Crystal record: Fe2Pt7 (Fmmm)

This crystal was derived from Co2Pt7 (Fmmm; itself a constructed crystal) by replacing Co by Fe.

Structure relaxed by PBEsol in our DFT code. Also run on that structure: SCAN+rVV10 (VASP). Relaxed separately: the hybrid HSE06 (our DFT code) and the machine-learned potential PET-OMat-S.

Computing times, on virtual CPUs of a shared AMD EPYC server
Method | k-points | One run
PBEsol (our DFT code) | 9×9×9 | 80 s on 2 CPUs
SCAN+rVV10 (VASP) | 9×9×9 | not given
r2SCAN (our DFT code) | 9×9×9 | 84 s on 2 CPUs
HSE06 (our DFT code) | 9×9×9 | 2 min on 16 CPUs
PET-OMat-S | n/a | under 1 s on 1 CPU
PBEsol+DMFT (w2dynamics) | 10×10×10 | not given
One run is the wall time to compute the 9-atom cell from scratch, at fixed geometry with those k-points, plus any analysis of its bands, orbitals and charges, which differs between methods. DMFT's k-points and times are for primitive cells, which can have fewer atoms, and one run covers its bands and all the iterations of its loop.

HSE06 tends to make a metal's bands too wide and its moments too large, so a GGA is often nearer to measurement. SCAN+rVV10 is the meta-GGA SCAN with nonlocal correlation for dispersion forces. The density of states is a broadened average over interpolated bands, and can be 20% or more from the value at the Fermi level itself. Bulk Fe2Pt7 was computed with parallel spins. At its relaxed geometry under PBEsol, the lower of two antiparallel starts ends within 15 meV per magnetic atom, so the true order is left open.

data_Fe2Pt7
_symmetry_space_group_name_H-M 'Fmmm'
_symmetry_Int_Tables_number 69
_cell_length_a 3.859
_cell_length_b 11.53
_cell_length_c 11.63
_cell_angle_alpha 90
_cell_angle_beta 90
_cell_angle_gamma 90
loop_
_atom_site_label
_atom_site_fract_x
_atom_site_fract_y
_atom_site_fract_z
Fe1 0 0 0.3345
Pt1 0 0 0
Pt2 0 0.3355 0
Pt3 0 0.1588 0.1699

Property | PBEsol | HSE06 | PET-OMat-S | SCAN+rVV10
Formation energy (eV/atom) | −0.167 | −0.414 | −0.198 | n/a
Spin moment per atom (μB) | 0.91 | 1.13 | n/a | 0.98
Volume per atom (Å³) | 14.38 | 14.76 | 14.95 | n/a
Bulk modulus (GPa) | 259 | n/a | 194 | n/a
Density of states at E_F (states/eV per atom) | 0.82 | 0.33 | n/a | 0.66
Shear modulus (GPa) | 100 | n/a | 74 | n/a
Debye temperature from elasticity (K) | 315 | n/a | 274 | n/a

It has no band gap in PBEsol, and the states at the Fermi level are mainly Pt d and Fe d. It has none in HSE06 either. Dynamical mean-field theory (PBEsol+DMFT in w2dynamics; U = 6.6 eV and J = 0.82 eV on Fe d) describes the paramagnet at 600 K. Such results depend on U and J. The paramagnet is a bad metal, in which d electrons of Fe scatter too strongly to form quasiparticles, so it has no mass enhancement. It has unscreened d moments of up to 2.8 μB.

A sample of this composition has been made, with a cell that fits Fm-3m (Cabri et al., 1975).

At 0 K, PBEsol finds no imaginary vibration at the zone centre.